Relaxed structures: YFe3Ni2

In YFe3Ni2, every Fe atom was replaced by Cr, Mn or Ru. Each began in the structure of YFe3Ni2, and the atoms and the lattice relaxed within its symmetry.

YRu3Ni2 (P6/mmm), held on the lattice of YFe3Ni2, spin-polarized, relaxed in PBEsol (VASP):
{"group": "P6/mmm", "cell": {"a": 4.814, "c": 4.043}, "sites": [["Ni", "2c", "1/3", "2/3", 0], ["Ru", "3g", 0, 0.5, 0.5], ["Y", "1a", 0, 0, 0]]}
